Relaxed structures: ZrTaCSn

Films of ZrTaCSn were cut with (10-10) or (11-20) faces. Each has the bulk's composition, and bare surfaces. The in-plane lattice was held at the bulk's, and all atoms relaxed.

ZrTaCSn (P-3m1), relaxed in r2SCAN+D3(BJ):
{"group": "P-3m1", "cell": {"a": 3.302, "c": 14.056}, "sites": [["C", "1a", 0, 0, 0], ["C", "1b", 0, 0, 0.5], ["Sn", "2d", "1/3", "2/3", 0.739], ["Ta", "2d", "1/3", "2/3", 0.4215], ["Zr", "2d", "1/3", "2/3", 0.0905]]}

The (10-10) surface of ZrTaCSn (P-3m1), 11.4 Å film, relaxed in r2SCAN:
32
Lattice="3.3225 0 0 0 14.0853 0 0 0 23.4119" pbc="T T F"
Zr 0 1.377 6.493
Sn 0 10.354 6.497
Ta 0 6.008 6.787
C 1.661 0.174 7.264
C 1.661 7.086 7.482
Sn 0 3.669 8.17
Zr 0 12.974 8.21
Ta 0 8.127 8.471
Sn 1.661 10.499 9.134
Zr 1.661 1.347 9.34
Ta 1.661 5.873 9.438
C 0 0.047 10.241
C 0 7.033 10.354
Ta 1.661 8.203 11.221
Zr 1.661 12.853 11.156
Sn 1.661 3.631 11.258
Ta 0 5.883 12.191
Sn 0 10.454 12.154
Zr 0 1.232 12.256
C 1.661 7.052 13.058
C 1.661 14.038 13.171
Ta 0 8.212 13.974
Zr 0 12.739 14.072
Sn 0 3.587 14.278
Ta 1.661 5.958 14.941
Zr 1.661 1.112 15.202
Sn 1.661 10.416 15.242
C 0 6.999 15.93
C 0 13.911 16.148
Ta 1.661 8.077 16.625
Sn 1.661 3.731 16.915
Zr 1.661 12.708 16.919

The (10-10) surface of ZrTaCSn (P-3m1), 11.4 Å film, relaxed in PBEsol:
32
Lattice="3.2748 0 0 0 14.1312 0 0 0 23.4119" pbc="T T F"
Zr 0 1.36 6.548
Sn 0 10.386 6.527
Ta 0 6.021 6.842
C 1.637 0.143 7.318
C 1.637 7.133 7.527
Sn 0 3.666 8.196
Zr 0 13.006 8.264
Ta 0 8.181 8.516
Sn 1.637 10.542 9.198
Zr 1.637 1.332 9.355
Ta 1.637 5.896 9.456
C 0 0.038 10.256
C 0 7.065 10.364
Sn 1.637 3.631 11.242
Ta 1.637 8.237 11.235
Zr 1.637 12.898 11.176
Zr 0 1.233 12.236
Ta 0 5.894 12.177
Sn 0 10.501 12.17
C 1.637 7.066 13.048
C 1.637 14.093 13.155
Ta 0 8.236 13.956
Zr 0 12.799 14.057
Sn 0 3.589 14.214
Ta 1.637 5.95 14.896
Zr 1.637 1.125 15.148
Sn 1.637 10.465 15.216
C 0 6.998 15.885
C 0 13.988 16.094
Ta 1.637 8.11 16.57
Sn 1.637 3.746 16.885
Zr 1.637 12.771 16.864

The (10-10) surface of ZrTaCSn (P-3m1), 11.4 Å film, relaxed in r2SCAN+D3(BJ):
32
Lattice="3.3025 0 0 0 14.0486 0 0 0 23.4119" pbc="T T F"
Zr 0 1.383 6.497
Sn 0 10.329 6.502
Ta 0 5.983 6.794
C 1.651 0.177 7.272
C 1.651 7.069 7.492
Sn 0 3.658 8.19
Zr 0 12.939 8.217
Ta 0 8.112 8.481
Sn 1.651 10.475 9.15
Zr 1.651 1.345 9.348
Ta 1.651 5.852 9.445
C 0 0.046 10.244
C 0 7.016 10.357
Ta 1.651 8.187 11.224
Zr 1.651 12.817 11.158
Sn 1.651 3.618 11.263
Sn 0 10.431 12.149
Ta 0 5.862 12.188
Zr 0 1.232 12.254
C 1.651 7.033 13.055
C 1.651 14.003 13.168
Ta 0 8.197 13.967
Zr 0 12.704 14.064
Sn 0 3.574 14.262
Ta 1.651 5.937 14.931
Zr 1.651 1.11 15.195
Sn 1.651 10.391 15.222
C 0 6.98 15.92
C 0 13.872 16.14
Ta 1.651 8.066 16.618
Sn 1.651 3.719 16.91
Zr 1.651 12.666 16.915

The (11-20) surface of ZrTaCSn (P-3m1), 8.2 Å film, relaxed in r2SCAN:
40
Lattice="14.0853 0 0 0 5.7547 0 0 0 19.5578" pbc="T T F"
Sn 3.732 0.702 6.362
Zr 12.927 1.057 6.438
Zr 1.159 4.698 6.438
Sn 10.353 5.052 6.362
C 0 2.877 6.552
C 7.043 2.877 6.62
Ta 8.025 1.038 6.669
Ta 6.06 4.717 6.669
Sn 10.456 1.94 7.94
Sn 3.629 3.815 7.94
C 0 0 8.046
Zr 1.29 1.909 8.059
Zr 12.796 3.845 8.059
C 7.043 0 8.237
Ta 5.851 1.913 8.185
Ta 8.234 3.841 8.185
Sn 3.62 0.834 9.779
Ta 8.161 0.975 9.779
Zr 12.871 0.986 9.779
C 0 2.877 9.779
C 7.043 2.877 9.779
Zr 1.214 4.769 9.779
Ta 5.924 4.779 9.779
Sn 10.466 4.92 9.779
C 7.043 0 11.321
Ta 5.851 1.913 11.373
Ta 8.234 3.841 11.373
C 0 0 11.512
Zr 1.29 1.909 11.499
Zr 12.796 3.845 11.499
Sn 10.456 1.94 11.618
Sn 3.629 3.815 11.618
Ta 8.025 1.038 12.889
C 7.043 2.877 12.938
Ta 6.06 4.717 12.889
C 0 2.877 13.006
Zr 12.927 1.057 13.12
Zr 1.159 4.698 13.12
Sn 3.732 0.702 13.196
Sn 10.353 5.052 13.196

The (11-20) surface of ZrTaCSn (P-3m1), 8.2 Å film, relaxed in PBEsol:
40
Lattice="14.1312 0 0 0 5.6722 0 0 0 19.5578" pbc="T T F"
Sn 3.73 0.731 6.421
Sn 10.401 4.941 6.421
Zr 12.964 1.032 6.488
Zr 1.168 4.641 6.488
C 0 2.836 6.573
C 7.066 2.836 6.65
Ta 8.077 1.019 6.704
Ta 6.054 4.653 6.704
Sn 10.5 1.922 7.966
Sn 3.631 3.75 7.966
C 0 0 8.073
Zr 1.281 1.882 8.081
Zr 12.85 3.791 8.081
C 7.066 0 8.247
Ta 5.871 1.884 8.205
Ta 8.26 3.788 8.205
Sn 3.619 0.834 9.779
Ta 8.202 0.963 9.779
Zr 12.914 0.967 9.779
C 0 2.836 9.779
C 7.066 2.836 9.779
Zr 1.217 4.705 9.779
Ta 5.93 4.71 9.779
Sn 10.513 4.838 9.779
C 7.066 0 11.311
Ta 5.871 1.884 11.353
Ta 8.26 3.788 11.353
C 0 0 11.485
Zr 1.281 1.882 11.477
Zr 12.85 3.791 11.477
Sn 10.5 1.922 11.592
Sn 3.631 3.75 11.592
Ta 8.077 1.019 12.853
C 7.066 2.836 12.908
Ta 6.054 4.653 12.853
C 0 2.836 12.985
Sn 3.73 0.731 13.137
Zr 12.964 1.032 13.07
Zr 1.168 4.641 13.07
Sn 10.401 4.941 13.137

The (11-20) surface of ZrTaCSn (P-3m1), 8.2 Å film, relaxed in r2SCAN+D3(BJ):
40
Lattice="14.0486 0 0 0 5.7202 0 0 0 19.5578" pbc="T T F"
Sn 3.72 0.713 6.362
Zr 12.889 1.046 6.439
Zr 1.16 4.674 6.439
Sn 10.329 5.008 6.362
C 0 2.86 6.553
C 7.024 2.86 6.623
Ta 8.011 1.027 6.668
Ta 6.037 4.693 6.668
Sn 10.432 1.92 7.949
Sn 3.617 3.8 7.949
C 0 0 8.048
Zr 1.288 1.898 8.062
Zr 12.76 3.822 8.062
C 7.024 0 8.238
Ta 5.832 1.901 8.187
Ta 8.216 3.819 8.187
Sn 3.606 0.84 9.779
Ta 8.146 0.97 9.779
Zr 12.834 0.978 9.779
C 0 2.86 9.779
C 7.024 2.86 9.779
Zr 1.214 4.742 9.779
Ta 5.902 4.75 9.779
Sn 10.442 4.88 9.779
C 7.024 0 11.32
Ta 5.832 1.901 11.371
Ta 8.216 3.819 11.371
C 0 0 11.51
Zr 1.288 1.898 11.496
Zr 12.76 3.822 11.496
Sn 10.432 1.92 11.609
Sn 3.617 3.8 11.609
Ta 8.011 1.027 12.89
C 7.024 2.86 12.935
Ta 6.037 4.693 12.89
C 0 2.86 13.005
Zr 12.889 1.046 13.119
Zr 1.16 4.674 13.119
Sn 3.72 0.713 13.196
Sn 10.329 5.008 13.196
